Computed properties of Cs2TlMnCl6 (Fm-3m)

This crystal was derived from Cs2TlMnF6 (Fm-3m; itself made from Cs2TlFeF6 by substitution) by replacing F by Cl.

Structure relaxed by PBEsol in the program GPAW.

Computing times, on virtual CPUs of a shared server
Method | k-points | One run
PBEsol (GPAW) | 6×6×6 | 3 min on 8 CPUs
MS2 (GPAW) | 6×6×6 | 8.4 min on 8 CPUs
One run is the wall time to compute the 10-atom cell from scratch, at fixed geometry with those k-points, plus any analysis of its bands, orbitals and charges, which differs between methods.

The density of states is a broadened average over interpolated bands, and can be 20% or more from the value at the Fermi level itself. PBEsol often misses the gap of magnetic compounds like this one. The formation energy's elemental references include antiferromagnetic fcc Mn. The spins were started parallel, and another order may lie lower.

Property | PBEsol
Formation energy (eV/atom) | −1.478
Spin moment per atom (μB) | 0.40
Volume per atom (Å³) | 29.44
Density of states at E_F (states/eV per atom) | 0.22

It has no band gap in PBEsol, and the states at the Fermi level are mainly Mn d and Cl p. Local-orbital vdW-DF-C09 in the program SIESTA disagrees on the formation energy, giving −1.869 eV/atom.

The crystal is cubic (Fm-3m). Its primitive cell in extended XYZ format, in Å:
10
Lattice="0 5.2799 5.2799 5.2799 0 5.2799 5.2799 5.2799 0" pbc="T T T"
Cl 5.28 2.38 5.28
Cl 8.18 5.28 5.28
Cl 2.38 5.28 5.28
Cl 5.28 5.28 8.18
Cl 5.28 5.28 2.38
Cl 5.28 8.18 5.28
Mn 0 0 0
Cs 2.64 2.64 2.64
Cs 7.92 7.92 7.92
Tl 5.28 5.28 5.28